Sn5S3Se2 (Immm)

This crystal was derived from Pb5S3Se2 (Immm; itself made from PbS by substitution) by replacing Pb by Sn.

How was it computed?
Structure relaxed by PBEsol in our DFT code. Relaxed separately: the machine-learned potential MACE-MPA-0.

Computing times, on virtual CPUs of a shared AMD EPYC server
Method | k-points | One run
PBEsol (our DFT code) | 7×7×7 | 86 s on 1 CPU
r2SCAN (GPAW) | 7×7×7 | not given
HSE06 (our DFT code) | 7×7×7 | 84 s on 16 CPUs
MACE-MPA-0 | n/a | under 1 s on 1 CPU
One run is the wall time to compute the 10-atom cell from scratch, at fixed geometry with those k-points, plus any analysis of its bands, orbitals and charges, which differs between methods.

A machine-learned potential finds that this structure, once disturbed, distorts and gains at least 7 meV per atom. The formation energy's elemental references include the S8 molecule.

Where are the atoms?
Orthorhombic, Immm (No. 71), with a = 4.119 Å, b = 5.837 Å, c = 20.580 Å
S 4j (0, 1/2, 0.0977), 2b (1/2, 0, 0)
Se 4j (1/2, 0, 0.2001)
Sn 4i (0, 0, 0.0967), 2c (0, 0, 1/2), 4i (0, 0, 0.3046)

What does the calculation predict?
Property | Method and value
Formation energy (eV/atom) | PBEsol gives −0.455, MACE-MPA-0 gives −0.413
Volume per atom (Å³) | PBEsol gives 24.74, MACE-MPA-0 gives 26.19
Bulk modulus (GPa) | PBEsol gives 59
Shear modulus (GPa) | PBEsol gives 32
Debye temperature from elasticity (K) | PBEsol gives 269
Highest TO phonon at Γ (cm⁻¹) | PBEsol gives 206, MACE-MPA-0 gives 214

What is known of its stability?
The polar vibrations of monochalcogenides of Ge, Sn or Pb are sensitive to the pseudopotential, the basis and, with a narrow gap or none, the k-mesh. Under one functional, two programs can differ on them by tens of cm⁻¹, and even on whether the cell is stable, so a difference between methods needn't come from the functional. At 0 K, PBEsol finds it unstable, with imaginary vibration at the zone centre (down to 41i cm⁻¹).